Relaxed structures: CdZn7S7Se

One point defect at a time was put into CdZn7S7Se: S vacancy (site 1 of 7); S vacancy (site 4 of 7); S vacancy (site 7 of 7). The perfect cell has 32 atoms. Its lattice was held, and the atoms relaxed.

CdZn7S7Se (Pm), relaxed in HSE06:
{"group": "Pm", "cell": {"a": 6.758, "b": 3.886, "c": 12.79, "beta": 90.13}, "sites": [["Cd", "1b", 0.4889, 0.5, 0.4909], ["S", "1a", 0.0018, 0, 0.817], ["S", "1a", 0.0037, 0, 0.3115], ["S", "1a", 0.3316, 0, 0.0588], ["S", "1b", 0.1512, 0.5, 0.568], ["S", "1b", 0.4963, 0.5, 0.8179], ["S", "1b", 0.5005, 0.5, 0.2956], ["S", "1b", 0.8344, 0.5, 0.0614], ["Se", "1a", 0.6824, 0, 0.573], ["Zn", "1a", 0.0001, 0, 0.0006], ["Zn", "1a", 0.0092, 0, 0.4978], ["Zn", "1a", 0.3302, 0, 0.2418], ["Zn", "1a", 0.6672, 0, 0.7635], ["Zn", "1b", 0.1641, 0.5, 0.7538], ["Zn", "1b", 0.4996, 0.5, 0.002], ["Zn", "1b", 0.8389, 0.5, 0.2467]]}

CdZn7S7Se (Pm), relaxed in PBEsol:
{"group": "Pm", "cell": {"a": 6.67, "b": 3.835, "c": 12.645, "beta": 90.14}, "sites": [["Cd", "1b", 0.4881, 0.5, 0.49], ["S", "1a", 0.0019, 0, 0.8172], ["S", "1a", 0.0039, 0, 0.3117], ["S", "1a", 0.3314, 0, 0.0587], ["S", "1b", 0.1503, 0.5, 0.5686], ["S", "1b", 0.4959, 0.5, 0.8181], ["S", "1b", 0.5008, 0.5, 0.2947], ["S", "1b", 0.8344, 0.5, 0.0614], ["Se", "1a", 0.6832, 0, 0.5737], ["Zn", "1a", 0.0101, 0, 0.4973], ["Zn", "1a", 0.3297, 0, 0.2417], ["Zn", "1a", 0.667, 0, 0.7642], ["Zn", "1a", 0, 0, 0.0004], ["Zn", "1b", 0.1641, 0.5, 0.7539], ["Zn", "1b", 0.4996, 0.5, 0.002], ["Zn", "1b", 0.8395, 0.5, 0.2466]]}

CdZn7S7Se (Pm), relaxed in r2SCAN+rVV10:
{"group": "Pm", "cell": {"a": 6.686, "b": 3.843, "c": 12.684, "beta": 90.16}, "sites": [["Cd", "1b", 0.4879, 0.5, 0.4894], ["S", "1a", 0.0018, 0, 0.8172], ["S", "1a", 0.0042, 0, 0.3121], ["S", "1a", 0.3313, 0, 0.0586], ["S", "1b", 0.1501, 0.5, 0.5689], ["S", "1b", 0.4961, 0.5, 0.8182], ["S", "1b", 0.5012, 0.5, 0.294], ["S", "1b", 0.8347, 0.5, 0.0615], ["Se", "1a", 0.6827, 0, 0.5739], ["Zn", "1a", 0.0093, 0, 0.4979], ["Zn", "1a", 0.3296, 0, 0.2413], ["Zn", "1a", 0.667, 0, 0.7641], ["Zn", "1a", 0, 0, 0.0003], ["Zn", "1b", 0.1642, 0.5, 0.754], ["Zn", "1b", 0.4998, 0.5, 0.002], ["Zn", "1b", 0.8401, 0.5, 0.2465]]}

A neutral S vacancy (site 1 of 7) in CdZn7S7Se (Pm), 32-atom cell, relaxed in HSE06:
31
Lattice="0 -7.7721 0 6.7579 -3.8861 -0.0074 -0.014 3.8861 12.7899" pbc="T T T"
Zn 3.982 -9.715 0.138
S 0.044 -3.828 2.202
S 0.044 -0.058 2.202
S 3.43 -5.829 2.325
S 3.471 -1.943 2.359
Zn 2.258 -7.755 3.011
Zn 2.258 -3.904 3.011
Zn 5.781 -9.715 3.074
Zn 5.693 -5.829 3.158
Se 2.12 -3.883 5.454
S 5.764 -1.943 5.466
Se 2.12 -0.003 5.454
S 5.665 -5.829 5.562
Zn 6.673 -7.77 6.449
Zn 6.673 -3.888 6.449
Cd 3.474 -1.943 6.461
Cd 3.361 -5.829 6.611
S 6.65 -7.791 8.847
S 6.65 -3.867 8.847
S 3.305 -1.943 8.967
S 3.157 -5.829 9.134
Zn 1.015 -1.943 9.632
Zn 4.42 -3.916 9.652
Zn 4.42 0.03 9.652
Zn 0.842 1.943 10.097
S 4.516 -3.82 12.007
S 1.038 -1.943 11.993
S 4.516 -0.066 12.007
Zn 0.087 0.345 12.553
Zn 0.087 3.541 12.553
Zn 3.256 -1.943 12.768

A neutral S vacancy (site 1 of 7) in CdZn7S7Se (Pm), 32-atom cell, relaxed in PBEsol:
31
Lattice="0 -7.6694 0 6.6698 -3.8347 -0.0079 -0.015 3.8347 12.645" pbc="T T T"
Zn 3.953 -9.587 0.14
S 0.05 -3.77 2.157
S 0.05 -0.065 2.157
S 3.395 -5.752 2.297
S 3.431 -1.917 2.337
Zn 5.719 -9.587 3.016
Zn 2.232 -7.652 2.967
Zn 2.232 -3.852 2.967
Zn 5.627 -5.752 3.127
Se 2.086 -3.833 5.383
S 5.703 -1.917 5.384
Se 2.086 -0.002 5.383
S 5.59 -5.752 5.503
Zn 6.58 -7.67 6.387
Zn 6.58 -3.834 6.387
Cd 3.443 -1.917 6.389
Cd 3.312 -5.752 6.562
S 6.559 -7.696 8.753
S 6.559 -3.808 8.753
S 3.252 -1.917 8.868
S 3.083 -5.752 9.058
Zn 4.353 -3.868 9.539
Zn 0.992 -1.917 9.522
Zn 4.353 0.034 9.539
Zn 0.804 1.917 10.039
S 4.46 -3.76 11.867
S 1.014 -1.917 11.86
S 4.46 -0.075 11.867
Zn 0.095 0.366 12.391
Zn 0.095 3.469 12.391
Zn 3.208 -1.917 12.625

A neutral S vacancy (site 1 of 7) in CdZn7S7Se (Pm), 32-atom cell, relaxed in r2SCAN:
31
Lattice="0 -7.719 0 6.715 -3.8595 -0.0086 -0.0162 3.8595 12.7298" pbc="T T T"
Zn 3.991 -9.649 0.144
S 0.051 -3.796 2.177
S 0.051 -0.064 2.177
S 3.413 -5.789 2.311
S 3.455 -1.93 2.345
Zn 5.756 -9.649 3.042
Zn 2.247 -7.702 2.99
Zn 2.247 -3.877 2.99
Zn 5.662 -5.789 3.142
Se 2.104 -3.858 5.418
S 5.739 -1.93 5.42
Se 2.104 -0.002 5.418
S 5.631 -5.789 5.532
Zn 6.631 -7.719 6.417
Zn 6.631 -3.86 6.417
Cd 3.463 -1.93 6.437
Cd 3.337 -5.789 6.606
S 6.597 -7.742 8.803
S 6.597 -3.836 8.803
S 3.272 -1.93 8.934
S 3.109 -5.789 9.122
Zn 4.381 -3.892 9.609
Zn 0.994 -1.93 9.586
Zn 4.381 0.032 9.609
Zn 0.808 1.93 10.098
S 1.021 -1.93 11.935
S 4.487 -3.788 11.951
S 4.487 -0.071 11.951
Zn 0.091 0.375 12.478
Zn 0.091 3.485 12.478
Zn 3.224 -1.93 12.709

A neutral S vacancy (site 1 of 7) in CdZn7S7Se (Pm), 32-atom cell, relaxed in r2SCAN+rVV10:
31
Lattice="0 -7.6852 0 6.686 -3.8426 -0.0092 -0.0174 3.8426 12.6842" pbc="T T T"
Zn 3.971 -9.606 0.138
S 0.051 -3.776 2.163
S 0.051 -0.066 2.163
S 3.401 -5.764 2.302
S 3.439 -1.921 2.335
Zn 5.734 -9.606 3.02
Zn 2.238 -7.668 2.977
Zn 2.238 -3.86 2.977
Zn 5.638 -5.764 3.136
Se 2.095 -3.84 5.396
S 5.718 -1.921 5.39
Se 2.095 -0.002 5.396
S 5.603 -5.764 5.515
Zn 6.602 -7.687 6.397
Zn 6.602 -3.841 6.397
Cd 3.455 -1.921 6.414
Cd 3.319 -5.764 6.593
S 6.568 -7.714 8.772
S 6.568 -3.814 8.772
S 3.252 -1.921 8.901
S 3.086 -5.764 9.098
Zn 4.36 -3.873 9.574
Zn 0.983 -1.921 9.552
Zn 4.36 0.031 9.574
Zn 0.805 1.921 10.074
S 4.469 -3.766 11.907
S 1.005 -1.921 11.895
S 4.469 -0.076 11.907
Zn 0.098 0.39 12.431
Zn 0.098 3.453 12.431
Zn 3.202 -1.921 12.662

A neutral S vacancy (site 4 of 7) in CdZn7S7Se (Pm), 32-atom cell, relaxed in HSE06:
31
Lattice="0 -7.7721 0 6.7579 -3.8861 -0.0074 -0.014 3.8861 12.7899" pbc="T T T"
Zn 3.189 -9.472 0.021
Zn 3.189 -6.073 0.021
Zn 0.059 -3.886 0.011
S 6.641 -3.886 2.14
S 6.733 -7.772 2.342
S 3.367 -5.822 2.303
S 3.367 -1.95 2.303
Zn 2.124 -7.772 2.964
Zn 5.645 -9.743 3.12
Zn 5.645 -5.801 3.12
Zn 2.216 -3.886 3.076
Se 2.153 0 5.412
S 5.749 -5.838 5.494
Se 2.236 -3.886 5.522
S 5.749 -1.934 5.494
Zn 6.745 -7.772 6.414
Zn 6.703 -3.886 6.393
Cd 3.494 -5.89 6.59
Cd 3.494 -1.882 6.59
S 0.071 -3.886 8.8
S 0.023 0 8.776
S 3.504 -5.925 9.107
S 3.504 -1.847 9.107
Zn 4.545 -3.886 9.626
Zn 1.183 -1.939 9.58
Zn 1.183 1.939 9.58
Zn 4.77 0 10.229
S 4.536 -3.886 12.016
S 1.057 -1.952 11.959
S 1.057 1.952 11.959
Zn 6.226 0 12.411

A neutral S vacancy (site 4 of 7) in CdZn7S7Se (Pm), 32-atom cell, relaxed in PBEsol:
31
Lattice="0 -7.6694 0 6.6698 -3.8347 -0.0079 -0.015 3.8347 12.645" pbc="T T T"
Zn 3.17 -9.372 -0.001
Zn 3.17 -5.967 -0.001
Zn 0.062 -3.835 0.012
S 6.55 -3.835 2.097
S 6.649 -7.669 2.316
S 3.33 -5.738 2.268
S 3.33 -1.932 2.268
Zn 2.104 -7.669 2.889
Zn 2.191 -3.835 3.047
Zn 5.57 -9.613 3.081
Zn 5.57 -5.726 3.081
Se 2.111 0 5.319
S 5.675 -5.764 5.425
S 5.675 -1.906 5.425
Se 2.207 -3.835 5.473
Zn 6.606 -3.835 6.319
Zn 6.647 -7.669 6.352
Cd 3.448 -5.831 6.533
Cd 3.448 -1.838 6.533
S 0.046 -3.835 8.713
S 0.022 0 8.67
S 3.458 -5.86 9.026
S 3.458 -1.809 9.026
Zn 4.487 -3.835 9.512
Zn 1.16 -1.915 9.474
Zn 1.16 1.915 9.474
Zn 4.7 0 10.156
S 1.033 -1.937 11.824
S 1.033 1.937 11.824
S 4.489 -3.835 11.87
Zn 6.144 0 12.285

A neutral S vacancy (site 4 of 7) in CdZn7S7Se (Pm), 32-atom cell, relaxed in r2SCAN:
31
Lattice="0 -7.719 0 6.715 -3.8595 -0.0086 -0.0162 3.8595 12.7298" pbc="T T T"
Zn 3.165 -9.402 0.018
Zn 3.165 -6.036 0.018
Zn 0.062 -3.86 0.014
S 6.592 -3.86 2.113
S 6.692 -7.719 2.328
S 3.346 -5.779 2.286
S 3.346 -1.94 2.286
Zn 2.107 -7.719 2.931
Zn 5.608 -9.677 3.1
Zn 5.608 -5.761 3.1
Zn 2.202 -3.86 3.063
Se 2.131 0 5.365
S 5.715 -5.8 5.457
Se 2.225 -3.86 5.495
S 5.715 -1.919 5.457
Zn 6.703 -7.719 6.38
Zn 6.656 -3.86 6.355
Cd 3.473 -5.861 6.578
Cd 3.473 -1.858 6.578
S 0.023 0 8.727
S 0.065 -3.86 8.754
S 3.486 -5.892 9.088
S 3.486 -1.827 9.088
Zn 1.173 -1.927 9.534
Zn 1.173 1.927 9.534
Zn 4.519 -3.86 9.583
Zn 4.748 0 10.219
S 1.043 -1.942 11.9
S 1.043 1.942 11.9
S 4.511 -3.86 11.959
Zn 6.169 0 12.347

A neutral S vacancy (site 4 of 7) in CdZn7S7Se (Pm), 32-atom cell, relaxed in r2SCAN+rVV10:
31
Lattice="0 -7.6852 0 6.686 -3.8426 -0.0092 -0.0174 3.8426 12.6842" pbc="T T T"
Zn 3.179 -9.393 -0.004
Zn 3.179 -5.978 -0.004
Zn 0.068 -3.843 0.013
S 6.565 -3.843 2.102
S 6.667 -7.685 2.321
S 3.338 -5.749 2.268
S 3.338 -1.936 2.268
Zn 2.108 -7.685 2.897
Zn 5.582 -9.632 3.088
Zn 5.582 -5.739 3.088
Zn 2.198 -3.843 3.06
Se 2.118 0 5.328
S 5.686 -5.776 5.436
S 5.686 -1.909 5.436
Se 2.216 -3.843 5.486
Zn 6.624 -3.843 6.327
Zn 6.667 -7.685 6.363
Cd 3.454 -5.846 6.561
Cd 3.454 -1.839 6.561
S 0.041 -3.843 8.733
S 0.021 0 8.689
S 3.463 -5.871 9.062
S 3.463 -1.815 9.062
Zn 4.5 -3.843 9.546
Zn 1.156 -1.921 9.502
Zn 1.156 1.921 9.502
Zn 4.704 0 10.204
S 4.501 -3.843 11.911
S 1.037 -1.94 11.86
S 1.037 1.94 11.86
Zn 6.14 0 12.327

A neutral S vacancy (site 7 of 7) in CdZn7S7Se (Pm), 32-atom cell, relaxed in HSE06:
31
Lattice="0 -7.7721 0 6.7579 -3.8861 -0.0074 -0.014 3.8861 12.7899" pbc="T T T"
Zn 3.355 -1.943 0
Zn 3.148 -5.829 0.395
S 6.751 -7.823 2.312
S 6.751 -3.835 2.312
S 3.319 -1.943 2.338
Zn 2.347 -7.378 2.763
Zn 2.347 -4.28 2.763
Zn 5.533 -9.715 3.148
Zn 6.349 -5.829 3.364
Se 2.209 -3.954 5.289
Se 2.209 0.068 5.289
S 5.739 -1.943 5.519
S 5.845 -5.829 5.601
Zn 0.036 -3.943 6.429
Cd 3.403 -1.943 6.399
Zn 0.036 0.057 6.429
Cd 3.482 -5.829 6.527
S 6.704 -7.787 8.813
S 6.704 -3.871 8.813
S 3.31 -1.943 8.928
S 3.374 -5.829 9.028
Zn 4.463 -3.838 9.739
Zn 1.048 -1.943 9.654
Zn 4.463 -0.048 9.739
Zn 1.073 1.943 9.657
S 0.982 -1.943 12.021
S 1.051 1.943 12.015
S 4.36 -3.802 12.107
S 4.36 -0.084 12.107
Zn 6.625 -3.863 12.737
Zn 6.625 -0.024 12.737

A neutral S vacancy (site 7 of 7) in CdZn7S7Se (Pm), 32-atom cell, relaxed in PBEsol:
31
Lattice="0 -7.6694 0 6.6698 -3.8347 -0.0079 -0.015 3.8347 12.645" pbc="T T T"
Zn 3.31 -1.917 0.002
Zn 3.091 -5.752 0.43
S -0.002 -3.892 2.288
S 3.267 -1.917 2.315
S -0.002 0.057 2.288
Zn 2.33 -7.253 2.694
Zn 2.33 -4.251 2.694
Zn 5.46 -9.587 3.11
Zn 6.292 -5.752 3.335
Se 2.178 -3.904 5.195
Se 2.178 0.069 5.195
S 5.775 -5.752 5.546
S 5.671 -1.917 5.451
Cd 3.357 -1.917 6.326
Zn 0.041 -3.893 6.361
Zn 0.041 0.058 6.361
Cd 3.431 -5.752 6.465
S 6.616 -7.686 8.715
S 6.616 -3.818 8.715
S 3.259 -1.917 8.827
S 3.334 -5.752 8.942
Zn 4.407 -3.78 9.633
Zn 1.029 -1.917 9.55
Zn 4.407 -0.054 9.633
Zn 1.06 1.917 9.552
S 0.963 -1.917 11.891
S 1.035 1.917 11.883
S 4.287 -3.739 11.979
S 4.287 -0.095 11.979
Zn 6.528 -3.809 12.593
Zn 6.528 -0.025 12.593

A neutral S vacancy (site 7 of 7) in CdZn7S7Se (Pm), 32-atom cell, relaxed in r2SCAN:
31
Lattice="0 -7.719 0 6.715 -3.8595 -0.0086 -0.0162 3.8595 12.7298" pbc="T T T"
Zn 3.332 -1.93 -0.002
Zn 3.114 -5.789 0.436
S 6.707 -7.772 2.295
S 6.707 -3.807 2.295
S 3.292 -1.93 2.322
Zn 2.338 -7.305 2.726
Zn 2.338 -4.274 2.726
Zn 5.492 -9.649 3.128
Zn 6.33 -5.789 3.348
Se 2.198 -3.93 5.24
Se 2.198 0.07 5.24
S 5.71 -1.93 5.484
S 5.817 -5.789 5.569
Zn 0.043 -3.918 6.394
Cd 3.381 -1.93 6.375
Zn 0.043 0.058 6.394
Cd 3.462 -5.789 6.512
S 6.658 -7.735 8.766
S 6.658 -3.844 8.766
S 3.282 -1.93 8.896
S 3.352 -5.789 9.006
Zn 1.034 -1.93 9.614
Zn 1.061 1.93 9.615
Zn 4.435 -3.807 9.702
Zn 4.435 -0.053 9.702
S 0.968 -1.93 11.967
S 1.038 1.93 11.959
S 4.321 -3.768 12.057
S 4.321 -0.092 12.057
Zn 6.573 -3.835 12.676
Zn 6.573 -0.024 12.676

A neutral S vacancy (site 7 of 7) in CdZn7S7Se (Pm), 32-atom cell, relaxed in r2SCAN+rVV10:
31
Lattice="0 -7.6852 0 6.686 -3.8426 -0.0092 -0.0174 3.8426 12.6842" pbc="T T T"
Zn 3.316 -1.921 -0.001
Zn 3.107 -5.764 0.445
S 6.68 -7.742 2.285
S 6.68 -3.786 2.285
S 3.269 -1.921 2.316
Zn 2.337 -7.261 2.71
Zn 2.337 -4.267 2.71
Zn 5.463 -9.606 3.116
Zn 6.299 -5.764 3.333
Se 2.189 -3.914 5.212
Se 2.189 0.071 5.212
S 5.785 -5.764 5.548
S 5.684 -1.921 5.462
Zn 0.043 -3.9 6.37
Cd 3.364 -1.921 6.352
Zn 0.043 0.057 6.37
Cd 3.442 -5.764 6.497
S 6.628 -7.701 8.732
S 6.628 -3.827 8.732
S 3.264 -1.921 8.862
S 3.338 -5.764 8.981
Zn 1.027 -1.921 9.581
Zn 1.055 1.921 9.581
Zn 4.418 -3.787 9.668
Zn 4.418 -0.056 9.668
S 0.968 -1.921 11.925
S 1.032 1.921 11.916
S 4.298 -3.747 12.016
S 4.298 -0.095 12.016
Zn 6.543 -3.82 12.631
Zn 6.543 -0.023 12.631
